Relaxed structures: B

One point defect at a time was put into pure B: B vacancy (7-fold site); B interstitial; He interstitial. The perfect cell has 48 atoms. Its lattice was held, and the atoms relaxed.

A neutral B vacancy (7-fold site) in B (R-3m), 48-atom cell, relaxed in r2SCAN (VASP):
47
Lattice="0 -5.6577 -4.172 4.8997 2.8288 -4.172 4.8997 -2.8288 4.172" pbc="T T T"
B 4.939 -4.654 -5.532
B 6.5 -1.95 -5.532
B 3.298 -1.904 -5.482
B 6.387 -4.891 -4.491
B 1.45 -4.831 -4.487
B 8.349 -4.821 -4.469
B 3.492 -4.701 -4.452
B 7.429 -3.086 -4.491
B 5.817 -0.674 -4.452
B 4.909 1.16 -4.487
B 2.363 -3.132 -4.435
B 3.894 -0.481 -4.435
B 5.039 -3.919 -3.857
B 5.914 -2.405 -3.857
B 0.893 -5.174 -2.814
B 5.814 -5.188 -2.831
B 8.963 -5.175 -2.759
B 4.077 -5.099 -2.814
B 2.351 -2.421 -2.828
B 7.4 -2.441 -2.831
B 6.454 -0.981 -2.814
B 3.272 -0.825 -2.828
B 4.928 1.814 -2.814
B 4.889 -7.484 -1.363
B 6.487 -4.763 -1.356
B 3.346 -4.715 -1.367
B 2.436 -3.241 -1.368
B 7.368 -3.236 -1.356
B 0.872 -0.503 -1.361
B 4.025 -0.489 -1.368
B 5.757 -0.54 -1.367
B 8.926 -0.492 -1.363
B 3.873 -3.368 -0.311
B 5.892 -3.402 -0.339
B 4.853 -1.67 -0.311
B 4.91 -6.828 0.319
B 5.837 -5.06 0.284
B 3.929 -5.04 0.299
B 2.386 -2.601 0.31
B 7.3 -2.525 0.284
B 1.473 -0.85 0.298
B 6.33 -0.882 0.299
B 3.445 -0.766 0.31
B 8.368 -0.838 0.319
B 6.464 -3.732 1.321
B 3.302 -3.731 1.361
B 4.882 -0.994 1.361

A neutral B vacancy (7-fold site) in B (R-3m), 48-atom cell, relaxed in PBEsol (VASP):
47
Lattice="0 -5.6326 -4.1683 4.878 2.8163 -4.1683 4.878 -2.8163 4.1683" pbc="T T T"
B 4.915 -4.63 -5.524
B 3.292 -1.9 -5.462
B 6.467 -1.941 -5.524
B 6.366 -4.857 -4.489
B 1.454 -4.806 -4.483
B 8.31 -4.798 -4.465
B 3.465 -4.682 -4.452
B 7.389 -3.084 -4.489
B 5.787 -0.659 -4.452
B 4.889 1.144 -4.483
B 2.359 -3.121 -4.436
B 3.883 -0.482 -4.436
B 5.004 -3.897 -3.854
B 5.877 -2.385 -3.854
B 5.791 -5.16 -2.833
B 0.891 -5.148 -2.815
B 4.054 -5.078 -2.815
B 8.919 -5.149 -2.76
B 2.347 -2.407 -2.828
B 7.364 -2.435 -2.833
B 6.425 -0.972 -2.815
B 3.258 -0.829 -2.828
B 4.904 1.802 -2.815
B 4.87 -7.448 -1.357
B 3.333 -4.699 -1.362
B 6.456 -4.74 -1.352
B 2.427 -3.223 -1.364
B 7.333 -3.221 -1.352
B 0.872 -0.503 -1.356
B 4.004 -0.49 -1.364
B 5.736 -0.537 -1.362
B 8.885 -0.494 -1.357
B 3.864 -3.353 -0.311
B 5.857 -3.381 -0.341
B 4.836 -1.67 -0.311
B 4.889 -6.786 0.32
B 3.915 -5.027 0.3
B 5.81 -5.042 0.287
B 2.382 -2.577 0.311
B 7.272 -2.51 0.287
B 6.311 -0.877 0.3
B 1.472 -0.85 0.299
B 3.423 -0.774 0.311
B 8.321 -0.841 0.32
B 6.43 -3.712 1.313
B 3.292 -3.716 1.356
B 4.864 -0.993 1.356

A neutral B interstitial in B (R-3m), 48-atom cell, relaxed in r2SCAN (VASP):
{"group": "R3m", "cell": {"a": 9.799, "c": 12.516}, "sites": [["B", "3a", 0, 0, 0.7929], ["B", "9b", 0.059, 0.118, 0.1107], ["B", "9b", 0.0694, 0.1388, 0.359], ["B", "9b", 0.1004, 0.2009, 0.9814], ["B", "9b", 0.1058, 0.2117, 0.2264], ["B", "9b", 0.1205, 0.0603, 0.9], ["B", "9b", 0.1359, 0.068, 0.6345], ["B", "9b", 0.1977, 0.0988, 0.0261], ["B", "9b", 0.2039, 0.102, 0.7687], ["B", "18c", 0.0359, 0.2676, 0.6857], ["B", "18c", 0.0514, 0.2819, 0.442], ["B", "18c", 0.0969, 0.4005, 0.9777], ["B", "18c", 0.1052, 0.3887, 0.2221]]}

A neutral B interstitial in B (R-3m), 48-atom cell, relaxed in PBEsol (VASP):
{"group": "R3m", "cell": {"a": 9.756, "c": 12.505}, "sites": [["B", "3a", 0, 0, 0.7919], ["B", "9b", 0.0592, 0.1183, 0.1104], ["B", "9b", 0.0686, 0.1373, 0.3594], ["B", "9b", 0.1008, 0.2015, 0.9811], ["B", "9b", 0.1054, 0.2108, 0.2269], ["B", "9b", 0.1213, 0.0607, 0.8996], ["B", "9b", 0.1352, 0.0676, 0.6347], ["B", "9b", 0.1983, 0.0992, 0.0261], ["B", "9b", 0.2043, 0.1021, 0.7686], ["B", "18c", 0.0367, 0.2684, 0.6858], ["B", "18c", 0.0508, 0.2814, 0.4418], ["B", "18c", 0.0981, 0.4004, 0.9777], ["B", "18c", 0.1049, 0.3886, 0.2225]]}

A neutral He interstitial in B (R-3m), 48-atom cell, relaxed in r2SCAN (VASP):
{"group": "R-3m", "cell": {"a": 9.799, "c": 12.516}, "sites": [["B", "18h", 0.0593, 0.1187, 0.1084], ["B", "18h", 0.0685, 0.1371, 0.3537], ["B", "18h", 0.0981, 0.1963, 0.9755], ["B", "18h", 0.1084, 0.2168, 0.2236], ["B", "36i", 0.0295, 0.2654, 0.6919], ["B", "36i", 0.0475, 0.2722, 0.4415], ["He", "3b", 0, 0, 0.5]]}

A neutral He interstitial in B (R-3m), 48-atom cell, relaxed in PBEsol (VASP):
{"group": "R-3m", "cell": {"a": 9.756, "c": 12.505}, "sites": [["B", "18h", 0.0595, 0.1191, 0.1081], ["B", "18h", 0.068, 0.136, 0.3538], ["B", "18h", 0.0986, 0.1973, 0.9754], ["B", "18h", 0.1082, 0.2164, 0.2239], ["B", "36i", 0.0306, 0.2659, 0.6919], ["B", "36i", 0.047, 0.2719, 0.4412], ["He", "3b", 0, 0, 0.5]]}
